Relaxed structures: InP

The outermost plane of P on both faces of a (100) film of InP was replaced by N, As or Sb. The film has 16 atoms in its cell. They relaxed, at the in-plane lattice that an earlier step gave it.

A (100) film of InP, about 14 Å thick, relaxed in PBEsol:
16
Lattice="7.1743 0 0 0 4.1631 0 0 0 24.792" pbc="T T F"
P 2.153 2.082 6.322
In 4.477 2.082 7.117
In 1.344 0 7.526
P 5.85 0 7.494
P 1.294 0 10.122
In 5.913 0 10.092
In 2.279 2.082 11.149
P 4.859 2.082 11.069
In 4.895 2.082 13.643
P 2.315 2.082 13.723
In 1.261 0 14.7
P 5.881 0 14.67
P 1.324 0 17.298
In 5.83 0 17.266
In 2.698 2.082 17.675
P 5.022 2.082 18.47

A (100) film of InP, about 14 Å thick, with N for the outermost P, relaxed in PBEsol:
16
Lattice="7.1743 0 0 0 4.1631 0 0 0 25.1476" pbc="T T F"
N 2.295 2.082 7.497
In 4.354 2.082 7.462
P 5.838 0 7.594
In 1.515 0 7.835
In 5.835 0 10.197
P 1.202 0 10.41
P 4.793 2.082 11.195
In 2.224 2.082 11.378
In 4.95 2.082 13.77
P 2.382 2.082 13.953
P 5.972 0 14.738
In 1.339 0 14.951
In 5.659 0 17.313
P 1.336 0 17.554
In 2.82 2.082 17.686
N 4.879 2.082 17.651

A (100) film of InP, about 14 Å thick, with As for the outermost P, relaxed in PBEsol:
16
Lattice="7.1743 0 0 0 4.1631 0 0 0 25.1476" pbc="T T F"
As 2.092 2.082 6.299
In 4.451 2.082 7.266
In 1.291 0 7.664
P 5.807 0 7.705
P 1.324 0 10.258
In 5.938 0 10.295
In 2.31 2.082 11.291
P 4.892 2.082 11.282
P 2.282 2.082 13.866
In 4.864 2.082 13.857
In 1.236 0 14.853
P 5.851 0 14.89
P 1.367 0 17.443
In 5.883 0 17.483
In 2.723 2.082 17.881
As 5.082 2.082 18.848

A (100) film of InP, about 14 Å thick, with Sb for the outermost P, relaxed in PBEsol:
16
Lattice="7.1743 0 0 0 4.1631 0 0 0 25.1476" pbc="T T F"
Sb 2.002 2.082 5.956
In 4.425 2.082 7.217
In 1.182 0 7.59
P 5.728 0 7.791
P 1.388 0 10.173
In 6.001 0 10.362
In 2.38 2.082 11.215
P 4.961 2.082 11.359
P 2.214 2.082 13.788
In 4.795 2.082 13.932
In 1.173 0 14.785
P 5.786 0 14.974
P 1.447 0 17.357
In 5.992 0 17.558
In 2.75 2.082 17.931
Sb 5.172 2.082 19.192
